Relaxed structures: InAlAsSb

In InAlAsSb, every Sb atom was replaced by N or Bi. Each began in the structure of InAlAsSb, and the atoms and the lattice relaxed within its symmetry.

InAlAsN (Pmm2), relaxed in PBE (VASP):
{"group": "Pmm2", "cell": {"a": 3.248, "b": 4.072, "c": 5.702}, "sites": [["Al", "1d", 0.5, 0.5, 0.5594], ["As", "1c", 0.5, 0, 0.3026], ["In", "1a", 0, 0, 0.9093], ["N", "1b", 0, 0.5, 0.7287]]}

InAlAsBi (Pmm2), relaxed in PBE (VASP):
{"group": "Pmm2", "cell": {"a": 4.396, "b": 4.476, "c": 6.326}, "sites": [["Al", "1d", 0.5, 0.5, 0.5234], ["As", "1b", 0, 0.5, 0.7314], ["Bi", "1c", 0.5, 0, 0.2709], ["In", "1a", 0, 0, 0.9743]]}

InAlAsBi (Pmm2), held on the lattice of InAlAsSb, relaxed in PBE (VASP):
{"group": "Pmm2", "cell": {"a": 4.349, "b": 4.399, "c": 6.202}, "sites": [["Al", "1d", 0.5, 0.5, 0.5243], ["As", "1b", 0, 0.5, 0.7305], ["Bi", "1c", 0.5, 0, 0.2709], ["In", "1a", 0, 0, 0.9743]]}
